AuGa3 (Pm-3n)

This crystal was modelled from AuTl3 (Pm-3n) by replacing Tl by Ga.

Structure relaxed by r2SCAN in our DFT code. Relaxed separately: PBE (VASP), the machine-learned potential PET-OMat-S and PBEsol (our DFT code).

Computing times, on virtual CPUs of a shared Intel Xeon (Granite Rapids) server
Method | k-points | One run
r2SCAN (our DFT code) | 6×6×6 | 42 s on 1 CPU
r2SCAN (VASP) | 6×6×6 | not given
PBE (VASP) | 6×6×6 | not given
PBEsol (our DFT code) | 6×6×6 | 12 s on 1 CPU
r2SCAN+SOC (our DFT code) | 6×6×6 | 2.7 min on 2 CPUs
PET-OMat-S | n/a | under 1 s on 1 CPU
One run is the wall time to compute the 8-atom cell from scratch, at fixed geometry with those k-points, plus any analysis of its bands, orbitals and charges, which differs between methods.

A machine-learned potential finds that this structure, once disturbed, distorts and gains at least 91 meV per atom. The density of states is a broadened average over interpolated bands, and can be 20% or more from the value at the Fermi level itself.

{"space_group": "Pm-3n (No. 223)", "abc_angstrom": [5.234, 5.234, 5.234], "angles": [90, 90, 90], "sites": [["Au", "2a", 0, 0, 0], ["Ga", "6c", 0, 0.5, 0.25]]}

Method | Formation energy (eV/atom) | Volume per atom (Å³) | Density of states at E_F (states/eV per atom)
r2SCAN | 0.079 | 17.93 | 0.41
PBE | −0.039 | 18.83 | 0.37
PET-OMat-S | −0.039 | 18.76 | n/a
PBEsol | −0.032 | 17.59 | 0.41

It has no band gap in r2SCAN, and the states at the Fermi level are mainly Ga p and Ga s.

At 0 K, PET-OMat-S finds it unstable against strain. In r2SCAN it is unstable against its elements.